Relaxed structures: LaYO3

In LaYO3, one Y atom in 8 was replaced by Lu, Ta or Pb. All runs used one cell of 40 atoms, in which the atoms and the lattice relaxed.

LaYO3 (Pnma), relaxed in r2SCAN+rVV10:
{"group": "Pnma", "cell": {"a": 6.077, "b": 8.487, "c": 5.87}, "sites": [["La", "4c", 0.0499, 0.25, 0.4845], ["O", "4c", 0.0591, 0.75, 0.1294], ["O", "8d", 0.1935, 0.5686, 0.6915], ["Y", "4a", 0, 0, 0]]}

Lu substituting for Y in LaYO3 (Pnma), 1 in 8, relaxed in r2SCAN:
40
Lattice="-6.0787 -0.0033 -5.8746 6.081 0.0058 -5.8771 -0.0064 -8.5079 0.0018" pbc="T T T"
O 0.34 -2.099 -11.016
O -1.174 -7.95 -9.965
O -1.179 -4.844 -9.943
La 0.293 -6.394 -8.918
La -0.297 -2.115 -8.733
O -3.396 -6.382 -8.055
O 2.677 -6.379 -8.056
O 1.179 -3.651 -7.684
O 1.182 -0.58 -7.685
O -1.866 -3.658 -7.001
O 4.221 -3.663 -7.006
O -1.861 -0.581 -7.005
O 4.241 -0.559 -6.995
O -0.371 -6.382 -6.646
La -3.349 -2.114 -5.966
La 2.748 -2.117 -5.966
Y -0.002 -4.253 -5.875
Y 0.001 0.001 -5.876
La -2.752 -6.389 -5.783
La 3.345 -6.392 -5.783
O 0.367 -2.124 -5.104
O -4.246 -7.946 -4.755
O 1.857 -7.925 -4.745
O -4.225 -4.842 -4.744
O 1.862 -4.847 -4.749
O -1.187 -7.925 -4.065
O -1.183 -4.855 -4.066
O -2.681 -2.127 -3.694
O 3.392 -2.124 -3.695
La 0.293 -6.39 -3.017
Y -3.043 -4.256 -2.936
Y 3.037 -4.251 -2.938
Y -3.039 -0.002 -2.937
Y 3.041 0.003 -2.939
La -0.298 -2.111 -2.832
O 1.175 -3.662 -1.807
O 1.17 -0.556 -1.785
O -0.344 -6.406 -0.734
Y -0.003 -4.254 0.001
Lu 0 0 0

Lu substituting for Y in LaYO3 (Pnma), 1 in 8, relaxed in PBEsol:
40
Lattice="-6.0335 -0.0033 -5.8322 6.0357 0.0059 -5.8345 -0.0065 -8.4529 0.0019" pbc="T T T"
O 0.345 -2.087 -10.924
O -1.174 -7.884 -9.9
O -1.181 -4.83 -9.883
La 0.297 -6.353 -8.861
La -0.302 -2.101 -8.66
O -3.379 -6.34 -7.985
O 2.649 -6.337 -7.987
O 1.18 -3.611 -7.617
O 1.181 -0.59 -7.621
O -1.842 -3.618 -6.962
O 4.199 -3.622 -6.967
O -1.838 -0.591 -6.964
O 4.215 -0.569 -6.953
O -0.376 -6.34 -6.608
La -3.33 -2.1 -5.932
La 2.72 -2.102 -5.932
Y -0.002 -4.225 -5.832
Y 0.001 0.001 -5.833
La 3.326 -6.35 -5.733
La -2.724 -6.348 -5.732
O 0.371 -2.11 -5.057
O -4.219 -7.881 -4.712
O 1.834 -7.859 -4.701
O -4.204 -4.828 -4.698
O 1.837 -4.832 -4.703
O -1.185 -7.86 -4.044
O -1.185 -4.839 -4.048
O -2.654 -2.113 -3.678
O 3.375 -2.11 -3.679
La 0.298 -6.349 -3.005
Y -3.02 -4.228 -2.915
Y 3.015 -4.223 -2.916
Y -3.017 -0.002 -2.916
Y 3.018 0.003 -2.917
La -0.302 -2.097 -2.804
O 1.177 -3.62 -1.782
O 1.17 -0.566 -1.765
O -0.35 -6.363 -0.741
Y -0.003 -4.226 0.001
Lu 0 0 0

Lu substituting for Y in LaYO3 (Pnma), 1 in 8, relaxed in r2SCAN+rVV10:
40
Lattice="-6.0655 -0.0031 -5.8595 6.0677 0.0053 -5.8618 -0.006 -8.4688 0.0016" pbc="T T T"
O 0.335 -2.089 -10.99
O -1.169 -7.917 -9.937
O -1.175 -4.818 -9.914
La 0.298 -6.365 -8.894
La -0.302 -2.106 -8.712
O -3.386 -6.353 -8.035
O 2.674 -6.35 -8.036
O 1.175 -3.637 -7.667
O 1.178 -0.574 -7.668
O 4.21 -3.651 -6.985
O -1.864 -3.645 -6.98
O -1.859 -0.575 -6.984
O 4.231 -0.553 -6.974
O -0.368 -6.352 -6.628
La 2.737 -2.107 -5.95
Y -0.002 -4.233 -5.86
La -3.347 -2.104 -5.95
Y 0.001 0.001 -5.861
La -2.741 -6.36 -5.769
La 3.344 -6.363 -5.77
O 0.364 -2.114 -5.092
O -4.235 -7.914 -4.746
O 1.855 -7.892 -4.736
O -4.214 -4.816 -4.735
O 1.86 -4.822 -4.74
O -1.182 -7.892 -4.052
O -1.179 -4.829 -4.053
O -2.678 -2.117 -3.683
O 3.382 -2.114 -3.684
La 0.298 -6.361 -3.007
Y -3.036 -4.236 -2.929
Y 3.031 -4.232 -2.93
Y -3.033 -0.002 -2.93
Y 3.034 0.003 -2.931
La -0.302 -2.101 -2.826
O 1.171 -3.649 -1.805
O 1.166 -0.549 -1.783
O -0.339 -6.377 -0.729
Y -0.003 -4.234 0.001
Lu 0 0 0

Ta substituting for Y in LaYO3 (Pnma), 1 in 8, spin-polarized, relaxed in r2SCAN:
40
Lattice="-6.0563 -0.0153 -5.8385 6.0872 0.0564 -5.8704 -0.0509 -8.4494 0.0298" pbc="T T T"
O 0.286 -1.998 -11.009
O -1.144 -8.047 -9.889
O -1.184 -4.82 -9.906
La 0.286 -6.374 -8.908
La -0.309 -2.04 -8.708
O -3.373 -6.319 -8
O 2.657 -6.294 -8.03
O 1.211 -0.528 -7.659
O 1.19 -3.55 -7.629
O -1.872 -3.587 -6.953
O 4.228 -3.577 -6.984
O -1.861 -0.532 -6.954
O 4.31 -0.399 -6.926
O -0.406 -6.323 -6.625
La 2.728 -2.063 -5.936
La -3.393 -2.031 -5.919
Y 0.015 0.021 -5.854
La 3.373 -6.378 -5.761
Y -0.01 -4.204 -5.84
La -2.748 -6.345 -5.743
O 0.386 -2.086 -5.054
O -4.33 -8.01 -4.753
O 1.841 -7.877 -4.725
O -4.248 -4.832 -4.695
O 1.852 -4.822 -4.726
O -1.231 -7.881 -4.02
O -1.21 -4.858 -4.05
O 3.353 -2.089 -3.679
O -2.677 -2.115 -3.649
La 0.289 -6.368 -2.971
Y -3.054 -4.232 -2.904
Y 3.018 -4.197 -2.92
Y -3.028 -0.008 -2.919
Y 3.044 0.028 -2.935
La -0.306 -2.035 -2.771
O 1.164 -3.588 -1.773
O 1.124 -0.361 -1.79
O -0.306 -6.41 -0.67
Y -0.025 -4.225 0.015
Ta 0 0 0

Ta substituting for Y in LaYO3 (Pnma), 1 in 8, spin-polarized, relaxed in PBEsol:
40
Lattice="-6.0139 -0.0226 -5.7934 6.046 0.0541 -5.8264 -0.0543 -8.3877 0.0229" pbc="T T T"
O 0.285 -1.981 -10.938
O -1.138 -8.004 -9.836
O -1.19 -4.815 -9.847
La 0.292 -6.34 -8.851
La -0.319 -2.025 -8.639
O 2.628 -6.25 -7.961
O -3.36 -6.281 -7.929
O 1.195 -3.506 -7.559
O 1.205 -0.535 -7.599
O -1.844 -3.543 -6.92
O 4.21 -3.535 -6.948
O -1.84 -0.542 -6.907
O 4.295 -0.399 -6.872
O -0.414 -6.28 -6.59
La -3.373 -2.019 -5.884
La 2.699 -2.048 -5.905
Y -0.011 -4.178 -5.798
Y 0.016 0.016 -5.81
La -2.721 -6.308 -5.692
La 3.351 -6.337 -5.713
O 0.392 -2.076 -5.007
O -4.317 -7.957 -4.724
O 1.817 -7.815 -4.69
O 1.822 -4.813 -4.677
O -4.232 -4.822 -4.649
O -1.228 -7.822 -3.998
O -1.218 -4.85 -4.038
O 3.338 -2.076 -3.668
O -2.65 -2.106 -3.635
La 0.297 -6.331 -2.957
Y -3.034 -4.205 -2.885
Y 2.996 -4.167 -2.902
Y -3.007 -0.011 -2.897
Y 3.023 0.027 -2.913
La -0.314 -2.016 -2.746
O 1.167 -3.542 -1.75
O 1.116 -0.352 -1.761
O -0.307 -6.375 -0.659
Y -0.027 -4.194 0.011
Ta 0 0 0

Ta substituting for Y in LaYO3 (Pnma), 1 in 8, spin-polarized, relaxed in r2SCAN+rVV10:
40
Lattice="-6.0428 -0.0147 -5.8245 6.0729 0.0573 -5.8556 -0.0512 -8.414 0.0309" pbc="T T T"
O 0.276 -1.988 -10.984
O -1.138 -8.018 -9.86
O -1.182 -4.796 -9.88
La 0.289 -6.345 -8.882
La -0.315 -2.033 -8.686
O -3.363 -6.291 -7.98
O 2.65 -6.265 -8.007
O 1.186 -3.536 -7.611
O 1.205 -0.522 -7.644
O 4.218 -3.563 -6.966
O -1.868 -3.569 -6.935
O -1.86 -0.524 -6.933
O 4.299 -0.394 -6.908
O -0.405 -6.295 -6.607
La 2.719 -2.053 -5.922
La -3.393 -2.021 -5.904
Y -0.011 -4.186 -5.825
Y 0.015 0.021 -5.84
La 3.372 -6.35 -5.745
La -2.74 -6.319 -5.727
O 0.384 -2.077 -5.042
O -4.32 -7.977 -4.741
O 1.839 -7.847 -4.716
O -4.239 -4.809 -4.683
O 1.847 -4.802 -4.715
O -1.226 -7.849 -4.005
O -1.207 -4.835 -4.038
O 3.342 -2.08 -3.669
O -2.671 -2.106 -3.643
La 0.294 -6.339 -2.963
Y -3.047 -4.214 -2.897
Y 3.011 -4.178 -2.912
Y -3.021 -0.007 -2.912
Y 3.036 0.029 -2.928
La -0.31 -2.027 -2.767
O 1.161 -3.576 -1.77
O 1.117 -0.354 -1.789
O -0.297 -6.383 -0.665
Y -0.026 -4.207 0.015
Ta 0 0 0

Pb substituting for Y in LaYO3 (Pnma), 1 in 8, spin-polarized, relaxed in r2SCAN:
40
Lattice="-6.1122 -0.0031 -5.8924 6.1088 0.0114 -5.8889 -0.0102 -8.5519 0.006" pbc="T T T"
O 0.406 -2.193 -10.963
O -1.196 -4.865 -9.966
O -1.221 -7.914 -9.91
La 0.306 -6.388 -8.922
La -0.307 -2.132 -8.724
O -3.443 -6.412 -8.066
O 2.677 -6.402 -8.062
O 1.178 -3.684 -7.699
O 1.174 -0.58 -7.712
O -1.881 -3.687 -7.015
O 4.243 -3.646 -7.03
O -1.875 -0.582 -7.018
O 4.178 -0.59 -7.024
O -0.366 -6.406 -6.645
La -3.361 -2.124 -5.985
La 2.735 -2.146 -5.97
Y -0.007 -4.272 -5.888
Y -0.002 0.004 -5.891
La -2.749 -6.398 -5.805
La 3.347 -6.42 -5.79
O 0.352 -2.137 -5.13
O -4.191 -7.953 -4.751
O 1.861 -7.961 -4.758
O 1.867 -4.856 -4.76
O -4.257 -4.898 -4.745
O -1.187 -7.964 -4.063
O -1.191 -4.86 -4.076
O -2.691 -2.142 -3.714
O 3.429 -2.131 -3.71
La 0.293 -6.412 -3.052
Y -3.061 -4.278 -2.943
Y 3.049 -4.27 -2.941
La -0.32 -2.155 -2.853
Y -3.056 -0.002 -2.946
Y 3.054 0.006 -2.944
O 1.208 -0.63 -1.866
O 1.182 -3.679 -1.81
O -0.42 -6.35 -0.813
Y -0.005 -4.276 0.003
Pb 0 0 0

Pb substituting for Y in LaYO3 (Pnma), 1 in 8, spin-polarized, relaxed in PBEsol:
40
Lattice="-6.0653 -0.0035 -5.8482 6.0642 0.0114 -5.8471 -0.0105 -8.5 0.0058" pbc="T T T"
O 0.413 -2.185 -10.872
O -1.196 -4.851 -9.904
O -1.226 -7.85 -9.849
La 0.311 -6.349 -8.866
La -0.31 -2.121 -8.649
O -3.423 -6.373 -7.993
O 2.649 -6.362 -7.991
O 1.182 -3.645 -7.63
O 1.178 -0.596 -7.642
O -1.854 -3.648 -6.977
O 4.225 -3.604 -6.995
O -1.848 -0.595 -6.977
O 4.159 -0.6 -6.99
O -0.369 -6.367 -6.608
La -3.34 -2.112 -5.953
La 2.707 -2.132 -5.939
La -2.719 -6.36 -5.751
Y -0.006 -4.246 -5.845
Y -0.001 0.004 -5.848
La 3.328 -6.38 -5.737
O 0.358 -2.125 -5.081
O -4.17 -7.892 -4.699
O 1.837 -7.897 -4.712
O -4.236 -4.888 -4.695
O 1.842 -4.844 -4.713
O -1.194 -4.847 -4.06
O -1.19 -7.896 -4.048
O -2.661 -2.13 -3.699
O 3.412 -2.119 -3.697
La 0.299 -6.371 -3.04
Y -3.038 -4.252 -2.921
Y 3.027 -4.244 -2.921
Y -3.033 -0.002 -2.924
Y 3.032 0.006 -2.924
La -0.323 -2.143 -2.823
O 1.185 -3.641 -1.785
O 1.215 -0.643 -1.841
O -0.425 -6.307 -0.818
Y -0.005 -4.25 0.003
Pb 0 0 0

Pb substituting for Y in LaYO3 (Pnma), 1 in 8, spin-polarized, relaxed in r2SCAN+rVV10:
40
Lattice="-6.1004 -0.0036 -5.8774 6.0978 0.0121 -5.8747 -0.0112 -8.5094 0.0062" pbc="T T T"
O 0.402 -2.179 -10.937
O -1.216 -7.882 -9.881
O -1.192 -4.839 -9.939
La 0.311 -6.358 -8.899
La -0.312 -2.12 -8.703
O -3.434 -6.38 -8.047
O 2.675 -6.369 -8.043
O 1.174 -3.668 -7.682
O 1.17 -0.57 -7.697
O -1.879 -3.672 -6.995
O 4.234 -3.63 -7.011
O -1.873 -0.574 -6.997
O 4.168 -0.58 -7.002
O -0.362 -6.375 -6.628
La -3.36 -2.112 -5.969
La 2.725 -2.134 -5.954
Y -0.007 -4.25 -5.873
Y -0.001 0.004 -5.876
La -2.738 -6.367 -5.792
La 3.347 -6.389 -5.777
O 0.349 -2.126 -5.118
O 1.866 -4.829 -4.751
O -4.182 -7.921 -4.744
O 1.859 -7.927 -4.749
O -4.248 -4.871 -4.735
O -1.188 -4.833 -4.064
O -1.183 -7.93 -4.049
O -2.689 -2.132 -3.703
O 3.42 -2.121 -3.699
La 0.298 -6.381 -3.043
Y -3.056 -4.257 -2.936
Y 3.043 -4.249 -2.934
Y -3.05 -0.002 -2.939
Y 3.049 0.006 -2.937
La -0.324 -2.143 -2.847
O 1.202 -0.619 -1.865
O 1.179 -3.662 -1.807
O -0.416 -6.321 -0.809
Y -0.006 -4.255 0.003
Pb 0 0 0
